Monoclinic Sn4GeC3 from first principles

This crystal was derived from SnGe (C2/m; itself made from Ge by substitution) by replacing 75% of the Ge by C in an ordered pattern.

VASP relaxed the cell in r2SCAN, with PBE PAW potentials (C, Ge_d, Sn_d), a 520 eV cutoff, Gaussian smearing of 0.1 eV. A copy was also relaxed with PBEsol (VASP) and the machine-learned potential PET-OMAD-S.

Computing times, on virtual CPUs of a shared Intel Xeon server
Method | k-points | One run
r2SCAN (VASP) | 9×9×5 | not given
r2SCAN (GPAW) | 9×9×5 | 8.7 min on 8 CPUs
PBEsol (VASP) | 9×9×5 | not given
PET-OMAD-S | n/a | under 1 s on 1 CPU
One run is the wall time to compute the 8-atom cell from scratch, at fixed geometry with those k-points, plus any analysis of its bands, orbitals and charges, which differs between methods.

The formation energy's elemental references include diamond-cubic C. The density of states is a broadened average over interpolated bands, and can be 20% or more from the value at the Fermi level itself.

Method | Formation energy (eV/atom) | Volume per atom (Å³) | Bulk modulus (GPa) | Density of states within 0.4 eV of E_F (states/eV per atom)
r2SCAN | 0.741 | 19.17 | n/a | 0.18
PBEsol | 0.717 | 18.92 | n/a | 0.22
PET-OMAD-S | 0.707 | 18.73 | 84 | n/a

It has no band gap in r2SCAN, and the states at the Fermi level are mainly Sn p, Sn s and C p.

At 0 K, PET-OMAD-S finds no imaginary vibration in a supercell of 64 atoms. In r2SCAN it is unstable against its elements.

The crystal is monoclinic (Cm). Its primitive cell in JSON:
{"lattice_angstrom": [[-1.8513, -6.12, 0.1401], [1.8513, -6.12, 0.1401], [0.0, 0.9391, 6.7453]], "species": ["C", "C", "C", "Ge", "Sn", "Sn", "Sn", "Sn"], "fractional": [[0.3581, 0.3581, 0.1948], [0.4013, 0.4013, 0.9998], [0.6496, 0.6496, 0.7708], [0.5689, 0.5689, 0.0086], [0.836, 0.836, 0.814], [0.8952, 0.8952, 0.4007], [0.1129, 0.1129, 0.5938], [0.1779, 0.1779, 0.2175]]}